Crystal record: CoFeF4 (Cmmm)

CoFeF4 was built from CoNiF4 (P2/m; itself made from NiF2 by substitution) by replacing Ni by Fe.

How was it computed?
The geometry is from PBE (GPAW, 650 eV cutoff) under symmetry constraints. Single-point runs followed with PBEsol+U (VASP; U = 4 eV on Fe d, U = 4 eV on Co d, U = 5.3 eV on Ni d). Values from the machine-learned potential SevenNet-0 follow a separate relaxation.

Computing times, on virtual CPUs of a shared server
Method | k-points | One run
PBE (GPAW) | 7×7×11 | 2.1 min on 6 CPUs
PBEsol+U (VASP) | 7×7×11 | not given
LAK (VASP) | 7×7×11 | not given
SevenNet-0 | n/a | under 1 s on 1 CPU
One run is the wall time to compute the 6-atom cell from scratch, at fixed geometry with those k-points, plus any analysis of its bands, orbitals and charges, which differs between methods.

Bulk CoFeF4 was computed with one antiparallel order, which can lower its symmetry. At its relaxed geometry under PBE, the parallel order ends about 35 meV per magnetic atom higher, and no other order was tried.

What does the calculation predict?
Property | Method and value
Band gap (eV) | PBE gives 0.00, PBEsol+U gives 2.13
Formation energy (eV/atom) | PBE gives −1.800
Spin moment per atom (μB) | PBE gives 0.22, PBEsol+U gives 0.17
Volume per atom (Å³) | PBE gives 12.27, SevenNet-0 gives 12.54
Bulk modulus (GPa) | SevenNet-0 gives 96

It has no band gap in PBE. Local-orbital PBE in the program CP2K has no result, as it didn't converge within the allowed steps.

What is known of its stability?
At 0 K, SevenNet-0 finds no imaginary vibration in a supercell of 48 atoms.

Where are the atoms?
{"space_group": "Cmmm (No. 65)", "abc_angstrom": [6.69, 6.782, 3.247], "angles": [90, 90, 90], "sites": [["F", "4i", 0, 0.3013, 0], ["F", "4h", 0.1997, 0, 0.5], ["Co", "2a", 0, 0, 0], ["Fe", "2c", 0, 0.5, 0.5]]}